Relaxed structures: MgAg2TeSe4

The Ag and Te atoms of MgAg2TeSe4 were arranged in different patterns on the sites that they share. All patterns used one cell of 16 atoms with 6 of these sites, and the atoms and the lattice relaxed.

MgAg2TeSe4 (Imma), Imma order with 46% unlike pairs, relaxed in r2SCAN (VASP):
{"group": "Imma", "cell": {"a": 7.919, "b": 8.024, "c": 11.271}, "sites": [["Ag", "4a", 0, 0, 0], ["Ag", "4d", 0.25, 0.25, 0.75], ["Mg", "4c", 0.25, 0.25, 0.25], ["Se", "8h", 0, 0.0111, 0.2493], ["Se", "8i", 0.245, 0.25, 0.0061], ["Te", "4b", 0, 0, 0.5]]}

MgAg2TeSe4 (Imma), Imma order with 46% unlike pairs, relaxed in PBEsol (VASP):
{"group": "Imma", "cell": {"a": 7.83, "b": 7.914, "c": 11.147}, "sites": [["Ag", "4a", 0, 0, 0], ["Ag", "4c", 0.25, 0.25, 0.25], ["Mg", "4d", 0.25, 0.25, 0.75], ["Se", "8h", 0, 0.0058, 0.7532], ["Se", "8i", 0.2399, 0.25, 0.9959], ["Te", "4b", 0, 0, 0.5]]}

MgAg2TeSe4 (Cmmm), relaxed in r2SCAN (VASP):
{"group": "Cmmm", "cell": {"a": 8.159, "b": 11.116, "c": 3.963}, "sites": [["Ag", "4e", 0.25, 0.25, 0], ["Mg", "2d", 0, 0, 0.5], ["Se", "4g", 0.223, 0, 0], ["Se", "4j", 0, 0.2535, 0.5], ["Te", "2c", 0, 0.5, 0.5]]}

MgAg2TeSe4 (Cmmm), relaxed in PBEsol (VASP):
{"group": "Cmmm", "cell": {"a": 7.943, "b": 11.013, "c": 3.97}, "sites": [["Ag", "4e", 0.25, 0.25, 0], ["Mg", "2d", 0, 0, 0.5], ["Se", "4g", 0.232, 0, 0], ["Se", "4j", 0, 0.2501, 0.5], ["Te", "2c", 0, 0.5, 0.5]]}

MgAg2TeSe4 (Imma), Imma order with 62% unlike pairs, relaxed in r2SCAN (VASP):
{"group": "Imma", "cell": {"a": 7.951, "b": 11.249, "c": 7.964}, "sites": [["Ag", "4b", 0, 0, 0.5], ["Ag", "4c", 0.25, 0.25, 0.25], ["Mg", "4d", 0.25, 0.25, 0.75], ["Se", "4e", 0, 0.25, 0.5092], ["Se", "4e", 0, 0.25, 0.9924], ["Se", "8g", 0.25, 0.0049, 0.75], ["Te", "4a", 0, 0, 0]]}

MgAg2TeSe4 (Imma), Imma order with 62% unlike pairs, relaxed in PBEsol (VASP):
{"group": "Imma", "cell": {"a": 7.882, "b": 11.144, "c": 7.856}, "sites": [["Ag", "4b", 0, 0, 0.5], ["Ag", "4d", 0.25, 0.25, 0.75], ["Mg", "4c", 0.25, 0.25, 0.25], ["Se", "4e", 0, 0.25, 0.0051], ["Se", "4e", 0, 0.25, 0.4983], ["Se", "8g", 0.25, 0.003, 0.25], ["Te", "4a", 0, 0, 0]]}

MgAg2TeSe4 (P2/m), relaxed in r2SCAN (VASP):
{"group": "P2/m", "cell": {"a": 6.854, "b": 3.994, "c": 6.955, "beta": 109.74}, "sites": [["Ag", "1f", 0, 0.5, 0.5], ["Ag", "1g", 0.5, 0, 0.5], ["Mg", "1e", 0.5, 0.5, 0], ["Se", "2m", 0.2603, 0, 0.7594], ["Se", "2n", 0.2624, 0.5, 0.2471], ["Te", "1a", 0, 0, 0]]}

MgAg2TeSe4 (P2/m), relaxed in PBEsol (VASP):
{"group": "P2/m", "cell": {"a": 6.799, "b": 3.972, "c": 6.813, "beta": 110.21}, "sites": [["Ag", "1f", 0, 0.5, 0.5], ["Ag", "1g", 0.5, 0, 0.5], ["Mg", "1e", 0.5, 0.5, 0], ["Se", "2m", 0.2576, 0, 0.7513], ["Se", "2n", 0.2656, 0.5, 0.2552], ["Te", "1a", 0, 0, 0]]}
